Relaxed structures: Al2CO

In Al2CO, every O atom was replaced by S or Te. Each began in the structure of Al2CO, and the atoms and the lattice relaxed within its symmetry.

Al2CO (I-42d), relaxed in WC (GPAW):
{"group": "I-42d", "cell": {"a": 4.425, "c": 9.217}, "sites": [["Al", "8d", 0.2398, 0.75, 0.125], ["C", "4a", 0, 0, 0], ["O", "4b", 0, 0, 0.5]]}

Al2CS (I-42d), relaxed in LDA (SIESTA):
{"group": "I-42d", "cell": {"a": 4.993, "c": 9.616}, "sites": [["Al", "8d", 0.1763, 0.75, 0.125], ["C", "4a", 0, 0, 0], ["S", "4b", 0, 0, 0.5]]}

Al2CTe (I-42d), relaxed in WC (GPAW):
{"group": "I-42d", "cell": {"a": 5.455, "c": 9.965}, "sites": [["Al", "8d", 0.1343, 0.75, 0.125], ["C", "4a", 0, 0, 0], ["Te", "4b", 0, 0, 0.5]]}
